Relaxed structures: Ta2NbIr3Ga3

The Nb and Ta atoms of Ta2NbIr3Ga3 were arranged in different patterns on the sites that they share. All patterns used one cell of 18 atoms with 6 of these sites, and the atoms and the lattice relaxed.

Ta2NbIr3Ga3 (Amm2), Amm2 order with 0% unlike pairs, relaxed in r2SCAN (VASP):
{"group": "Amm2", "cell": {"a": 2.922, "b": 12.853, "c": 7.415}, "sites": [["Ga", "2b", 0.5, 0, 0.7043], ["Ga", "4e", 0.5, 0.1457, 0.148], ["Ir", "2a", 0, 0, 0.9972], ["Ir", "4e", 0.5, 0.1682, 0.501], ["Nb", "2a", 0, 0, 0.368], ["Ta", "4d", 0, 0.1837, 0.8162]]}

Ta2NbIr3Ga3 (Amm2), Amm2 order with 0% unlike pairs, relaxed in PBEsol (VASP):
{"group": "Amm2", "cell": {"a": 2.902, "b": 12.796, "c": 7.383}, "sites": [["Ga", "2b", 0.5, 0, 0.7037], ["Ga", "4e", 0.5, 0.1459, 0.1483], ["Ir", "2a", 0, 0, 0.9974], ["Ir", "4e", 0.5, 0.168, 0.5008], ["Nb", "2a", 0, 0, 0.368], ["Ta", "4d", 0, 0.1836, 0.8162]]}

Ta2NbIr3Ga3 (Amm2), Amm2 order with 67% unlike pairs, relaxed in r2SCAN (VASP):
{"group": "Amm2", "cell": {"a": 5.845, "b": 12.844, "c": 7.418}, "sites": [["Ga", "4c", 0.2496, 0, 0.2923], ["Ga", "8f", 0.2496, 0.1474, 0.854], ["Ir", "2a", 0, 0, 0.9971], ["Ir", "2b", 0.5, 0, 0.9996], ["Ir", "8f", 0.2509, 0.1658, 0.5006], ["Nb", "4d", 0, 0.1835, 0.1831], ["Ta", "2a", 0, 0, 0.6311], ["Ta", "2b", 0.5, 0, 0.6339], ["Ta", "4e", 0.5, 0.1843, 0.1847]]}

Ta2NbIr3Ga3 (Amm2), Amm2 order with 67% unlike pairs, relaxed in PBEsol (VASP):
{"group": "Amm2", "cell": {"a": 5.805, "b": 12.788, "c": 7.385}, "sites": [["Ga", "4c", 0.2492, 0, 0.2919], ["Ga", "8f", 0.2494, 0.1477, 0.8525], ["Ir", "2a", 0, 0, 0.9963], ["Ir", "2b", 0.5, 0, 0.9987], ["Ir", "8f", 0.2507, 0.166, 0.4993], ["Nb", "4d", 0, 0.1836, 0.1821], ["Ta", "2a", 0, 0, 0.6309], ["Ta", "2b", 0.5, 0, 0.6323], ["Ta", "4e", 0.5, 0.184, 0.1832]]}

Ta2NbIr3Ga3 (Ama2), relaxed in PBEsol (VASP):
{"group": "Ama2", "cell": {"a": 5.805, "b": 12.788, "c": 7.386}, "sites": [["Ga", "4a", 0, 0, 0.2931], ["Ga", "8c", 0.0002, 0.3523, 0.3536], ["Ir", "4b", 0.25, 0.0011, 0.9987], ["Ir", "8c", 0, 0.334, 0.0004], ["Nb", "4b", 0.25, 0.3169, 0.6834], ["Ta", "4b", 0.25, 0.0004, 0.6328], ["Ta", "4b", 0.25, 0.1845, 0.1841]]}
